MgBe4S2Se3 (Imm2)

This crystal was derived from CdHg4S2Se3 (Imm2; itself made from CdHg4Se5 by substitution) by replacing Hg by Be, then replacing Cd by Mg.

How was it computed?
r2SCAN: meta-GGA DFT (our DFT code), gave the structure
HSE06: hybrid DFT (VASP), at the r2SCAN geometry
PBEsol: plane-wave DFT (our DFT code), relaxed for itself

Computing times, on virtual CPUs of a shared AMD EPYC server
Method | k-points | One run
r2SCAN (our DFT code) | 7×7×7 | 2.1 min on 1 CPU
PBEsol (our DFT code) | 7×7×7 | 74 s on 1 CPU
r2SCAN+D4 (our DFT code) | 7×7×7 | 65 s on 1 CPU
TASK (VASP) | 7×7×7 | not given
PBE0-1/3 (VASP) | 4×4×4 | not given
HSE06 (VASP) | 4×4×4 | not given
One run is the wall time to compute the 10-atom cell from scratch, at fixed geometry with those k-points, plus any analysis of its bands, orbitals and charges, which differs between methods.

The formation energy's elemental references include the S8 molecule.

Where are the atoms?
The crystal is orthorhombic, Imm2 (No. 44), with a = 3.644 Å, b = 3.646 Å, c = 26.482 Å. Its sites are S 2b (0, 1/2, 0.2470), 2b (1/2, 0, 0.1595); Se 2b (1/2, 0, 0.3396), 2b (0, 1/2, 0.4369), 2b (0, 1/2, 0.0670); Mg 2a (0, 0, 0.5020); Be 2a (0, 0, 0.1156), 2a (0, 0, 0.7033), 2a (0, 0, 0.2907), 2a (0, 0, 0.8885).

What does the calculation predict?
Property | r2SCAN | HSE06 | PBEsol
Band gap (eV) | 3.00 | 3.45 | 2.31
Formation energy (eV/atom) | −1.095 | n/a | −0.944
Volume per atom (Å³) | 17.59 | n/a | 17.29
Mean static permittivity | 7.8 | n/a | 8.2
Bulk modulus (GPa) | n/a | n/a | 77

In r2SCAN the gap is indirect; the valence edge is mainly Se p; the conduction edge is mainly Be p. PBE0-1/3 typically makes a semiconductor's gap 1.1 eV too wide. The hybrid PBE0-1/3 in the program VASP disagrees on the band gap, giving 4.73 eV.

What is known of its stability?
At 0 K, r2SCAN finds no imaginary vibration at the zone centre.